Computed properties of LiCuFBr (P3m1)

LiCuFBr was derived from LiCuClBr (P3m1; itself made from CuCl by substitution) by replacing Cl by F.

PBEsol: plane-wave DFT (VASP), gave the structure
HSE06: hybrid DFT (our DFT code), at the PBEsol geometry
PBE: all-electron DFT (FLEUR), at the PBEsol geometry

Computing times, on virtual CPUs of a shared Intel Xeon (Granite Rapids) server
Method | k-points | One run
PBEsol (VASP) | 10×10×6 | not given
PBE (FLEUR) | 10×10×6 | 9.4 min on 2 CPUs
HSE06 (our DFT code) | 6×6×3 | not given
One run is the wall time to compute the 4-atom cell from scratch, at fixed geometry with those k-points, plus any analysis of its bands, orbitals and charges, which differs between methods.

The cell's proportions changed by 42% as it relaxed. A machine-learned potential finds that this structure, once disturbed, distorts and gains at least 119 meV per atom. The HSE06 k-mesh misses a band edge, which was reached by a step of 0.20 eV along the PBEsol bands. The formation energy's elemental references include the Br2 molecule.

data_LiCuFBr
_symmetry_space_group_name_H-M 'P3m1'
_symmetry_Int_Tables_number 156
_cell_length_a 4.097
_cell_length_b 4.097
_cell_length_c 4.78
_cell_angle_alpha 90
_cell_angle_beta 90
_cell_angle_gamma 120
loop_
_atom_site_label
_atom_site_fract_x
_atom_site_fract_y
_atom_site_fract_z
Li1 0.3333 0.6667 0.8387
F1 0.3333 0.6667 0.4676
Cu1 0 0 0.4697
Br1 0 0 0.974

Band gap (eV): PBEsol gives 0.19, HSE06 gives 2.24, PBE gives 0.28
Formation energy (eV/atom): PBEsol gives −1.259
Volume per atom (Å³): PBEsol gives 17.37
Highest TO phonon at Γ (cm⁻¹): PBEsol gives 515

The machine-learned potential PET-MAD-S 1.6 has no result, as it relaxes the crystal to another structure.

At 0 K, PBEsol finds it unstable, with imaginary vibration at the zone centre (down to 75i cm⁻¹).